Relaxed structures: K5CuSb2

Films of K5CuSb2 with (10-10) faces were cut to different thicknesses. Each has the bulk's composition, and bare surfaces. The in-plane lattice was held at the bulk's, and all atoms relaxed.

K5CuSb2 (R-3m), relaxed in PBEsol:
{"group": "R-3m", "cell": {"a": 5.89, "c": 27.85}, "sites": [["Cu", "3b", 0, 0, 0.5], ["K", "3a", 0, 0, 0], ["K", "6c", 0, 0, 0.1353], ["K", "6c", 0, 0, 0.2829], ["Sb", "6c", 0, 0, 0.4114]]}

The (10-10) surface of K5CuSb2 (R-3m), 5.1 Å film, relaxed in PBEsol:
24
Lattice="5.8901 0 0 0 27.8487 0 0 0 16.4002" pbc="T T F"
K 2.945 13.892 5.617
K 2.945 9.256 5.669
K 2.945 18.873 5.897
K 2.945 22.639 6.466
K 2.945 26.712 7
K 0 5.174 7.321
Sb 0 20.824 7.524
K 0 1.059 7.831
Cu 2.945 4.624 7.86
Sb 2.945 16.32 8.053
Sb 2.945 7.054 8.186
K 0 9.283 8.2
Sb 2.945 11.511 8.215
Cu 0 23.207 8.2
Sb 2.945 2.246 8.348
Cu 2.945 13.942 8.54
K 0 17.507 8.569
Sb 0 25.591 8.876
K 0 13.392 9.079
K 2.945 19.702 9.401
K 2.945 23.776 9.934
K 2.945 27.542 10.503
K 2.945 9.31 10.731
K 2.945 4.674 10.783

The (10-10) surface of K5CuSb2 (R-3m), 5.1 Å film, relaxed in r2SCAN:
24
Lattice="5.9406 0 0 0 28.0991 0 0 0 16.4002" pbc="T T F"
K 2.97 14.049 5.561
K 2.97 9.297 5.684
K 2.97 19.072 5.875
K 2.97 22.877 6.448
K 2.97 26.95 7.023
K 0 5.148 7.4
Sb 0 21.032 7.497
K 0 1.043 7.813
Cu 2.97 4.649 7.897
Sb 2.97 16.474 8.037
Sb 2.97 7.086 8.231
K 0 9.366 8.2
Sb 2.97 11.646 8.169
Cu 0 23.416 8.2
Sb 2.97 2.259 8.363
Cu 2.97 14.084 8.504
K 0 17.689 8.587
Sb 0 25.8 8.903
K 0 13.584 9.001
K 2.97 19.882 9.377
K 2.97 23.955 9.952
K 2.97 27.759 10.525
K 2.97 9.436 10.716
K 2.97 4.684 10.839

The (10-10) surface of K5CuSb2 (R-3m), 6.8 Å film, relaxed in PBEsol:
32
Lattice="5.8901 0 0 0 27.8487 0 0 0 18.1004" pbc="T T F"
K 2.945 18.891 5.819
K 2.945 26.846 6.006
K 2.945 10.286 6.307
K 2.945 22.682 6.291
Sb 2.945 2.417 6.743
Cu 2.945 4.807 6.819
K 0 0.978 7.381
Sb 2.945 7.128 7.414
K 2.945 14.675 7.373
Sb 0 20.497 7.424
Cu 0 22.965 7.61
K 0 4.714 7.765
Sb 0 25.408 7.874
K 0 8.464 8.324
K 0 17.244 8.641
K 0 12.519 8.686
K 2.945 24.613 9.414
K 2.945 19.887 9.459
K 2.945 0.819 9.777
Sb 2.945 11.723 10.226
K 2.945 4.569 10.335
Cu 2.945 14.167 10.491
Sb 0 2.155 10.686
K 2.945 8.305 10.72
Sb 2.945 16.635 10.676
K 0 22.457 10.727
Cu 0 4.476 11.281
Sb 0 6.866 11.357
K 0 14.449 11.809
K 0 26.846 11.793
K 0 10.285 12.094
K 0 18.241 12.281

The (10-10) surface of K5CuSb2 (R-3m), 8.5 Å film, relaxed in PBEsol:
40
Lattice="5.8901 0 0 0 27.8487 0 0 0 19.8005" pbc="T T F"
K 2.945 19.363 5.293
K 0 4.402 5.514
K 2.945 26.598 6.221
K 2.945 22.904 6.387
Sb 2.945 2.03 6.464
K 2.945 14.597 6.642
Cu 2.945 4.386 6.879
Sb 0 20.729 6.896
K 2.945 9.863 6.97
Sb 2.945 6.688 7.529
Cu 0 23.132 7.581
K 0 1.227 7.954
K 0 17.519 8.059
Sb 0 25.5 8.239
K 0 12.55 8.671
K 2.945 19.868 9.081
K 0 5.94 9.173
Sb 2.945 16.363 9.63
K 2.945 0 9.9
K 2.945 3.643 9.891
Cu 2.945 13.924 9.9
K 2.945 24.206 9.91
Sb 2.945 11.486 10.17
K 0 21.908 10.628
K 2.945 7.981 10.719
K 0 15.299 11.129
Sb 0 2.348 11.562
K 0 10.329 11.742
K 0 26.622 11.846
Cu 0 4.717 12.219
Sb 2.945 21.161 12.272
K 2.945 17.986 12.83
Sb 0 7.12 12.904
Cu 2.945 23.462 12.921
K 2.945 13.252 13.158
Sb 2.945 25.818 13.337
K 2.945 4.945 13.413
K 2.945 1.25 13.58
K 0 23.446 14.287
K 2.945 8.486 14.508

The (10-10) surface of K5CuSb2 (R-3m), 8.5 Å film, relaxed in r2SCAN:
40
Lattice="5.9406 0 0 0 28.0991 0 0 0 19.8005" pbc="T T F"
K 2.97 19.593 5.242
K 0 4.434 5.457
K 2.97 26.841 6.174
Sb 2.97 2.057 6.428
K 2.97 23.148 6.395
K 2.97 14.748 6.633
Cu 2.97 4.418 6.849
K 2.97 9.932 6.909
Sb 0 20.922 6.879
Sb 2.97 6.728 7.496
Cu 0 23.335 7.573
K 0 1.216 7.932
K 0 17.694 8.099
Sb 0 25.717 8.227
K 0 12.697 8.634
K 2.97 20.046 9.087
K 0 5.952 9.162
Sb 2.97 16.503 9.678
K 2.97 0 9.9
K 2.97 3.664 9.874
Cu 2.97 14.05 9.9
K 2.97 24.435 9.927
Sb 2.97 11.596 10.123
K 0 22.147 10.639
K 2.97 8.053 10.714
K 0 15.402 11.166
Sb 0 2.382 11.573
K 0 10.405 11.701
K 0 26.883 11.869
Cu 0 4.764 12.227
Sb 2.97 21.371 12.304
Sb 0 7.177 12.921
K 2.97 18.167 12.891
Cu 2.97 23.681 12.951
K 2.97 13.351 13.167
K 2.97 4.951 13.406
Sb 2.97 26.042 13.372
K 2.97 1.258 13.627
K 0 23.665 14.344
K 2.97 8.506 14.559
